Orthorhombic Hf2GePdSi2 from first principles

Hf2GePdSi2 was derived from Hf2PtPdSi2 (Pmn21; itself made from HfPtSi by substitution) by replacing Pt by Ge.

Method
VASP relaxed the cell in PBE, with PBE PAW potentials (Si, Ge_d, Pd, Hf_pv), a 500 eV cutoff, Gaussian smearing of 0.1 eV. A copy was also relaxed with the machine-learned potential MACE-MPA-0.

Computing times, on virtual CPUs of a shared server
Method | k-points | One run
PBE (VASP) | 9×5×5 | 2.1 min on 4 CPUs
r2SCAN (VASP) | 9×5×5 | 6 min on 6 CPUs
MACE-MPA-0 | n/a | under 1 s on 1 CPU
One run is the wall time to compute the 12-atom cell from scratch, at fixed geometry with those k-points, plus any analysis of its bands, orbitals and charges, which differs between methods.

The density of states is a broadened average over interpolated bands, and can be 20% or more from the value at the Fermi level itself.

Structure
The crystal is orthorhombic (Pmn21). Its primitive cell in extended XYZ format, in Å:
12
Lattice="0 0 -3.9951 0 6.44 0 7.7402 0 0" pbc="T T T"
Si 6.974 3.038 -1.998
Si 4.664 6.081 -1.998
Si 0.794 0.359 0
Si 3.104 3.402 0
Pd 4.543 3.633 -1.998
Pd 0.673 2.807 0
Hf 5.29 1.566 0
Hf 1.42 4.874 -1.998
Hf 6.368 4.921 0
Hf 2.498 1.519 -1.998
Ge 6.991 0.387 -1.998
Ge 3.121 6.053 0

Stability
At 0 K, MACE-MPA-0 finds no imaginary vibration in a supercell of 48 atoms.

Properties
Method | Formation energy (eV/atom) | Volume per atom (Å³) | Bulk modulus (GPa) | Density of states within 0.4 eV of E_F (states/eV per atom)
PBE | −0.589 | 16.60 | n/a | 0.38
MACE-MPA-0 | −0.632 | 16.46 | 165 | n/a

It has no band gap in PBE.